Trigonal SrHg2SnO5 from first principles

SrHg2SnO5 was built from PbHg2SnO5 (P3m1; itself made from Ge2Sb2Te5 by substitution) by replacing Pb by Sr.

Structure relaxed by r2SCAN+D3(BJ) in the program VASP. Relaxed separately: PBE+D3(BJ) (VASP).

Computing times, on virtual CPUs of a shared server
Method | k-points | One run
r2SCAN+D3(BJ) (VASP) | 11×11×2 | not given
r2SCAN+D3(BJ) (GPAW) | 11×11×2 | 2.1 min on 8 CPUs
PBE+D3(BJ) (VASP) | 11×11×2 | not given
LAK (VASP) | 11×11×2 | not given
One run is the wall time to compute the 9-atom cell from scratch, at fixed geometry with those k-points, plus any analysis of its bands, orbitals and charges, which differs between methods.

An atom moved by 0.8 Å as the cell relaxed, so its bonds may not be those that it was built with. The cell's proportions changed by 30% as it relaxed. A machine-learned potential finds that this structure, once disturbed, distorts and gains at least 271 meV per atom. The density of states is a broadened average over interpolated bands, and can be 20% or more from the value at the Fermi level itself. The orbitals' densities at the program's own Fermi level add up to more than the r2SCAN+D3(BJ) density of states. Two such values in three are over 10% too low, and some by half.

The crystal is trigonal (P3m1). Its primitive cell in fractional coordinates:
a, b, c = 3.482, 3.482, 11.776 Å; α, β, γ = 90°, 90°, 120°
O 0 0 0.9883
O 0.6667 0.3333 0.7535
O 0.3333 0.6667 0.2244
O 0.3333 0.6667 0.621
O 0.6667 0.3333 0.4786
Sn 0 0 0.6188
Hg 0.3333 0.6667 0.8692
Hg 0.6667 0.3333 0.1026
Sr 0 0 0.3436

Method | Formation energy (eV/atom) | Volume per atom (Å³) | Density of states at E_F (states/eV per atom)
r2SCAN+D3(BJ) | −1.136 | 13.74 | 0.05
PBE+D3(BJ) | −1.028 | 14.15 | 0.12

It has no band gap in r2SCAN+D3(BJ), and the states at the Fermi level are mainly O p and Hg d.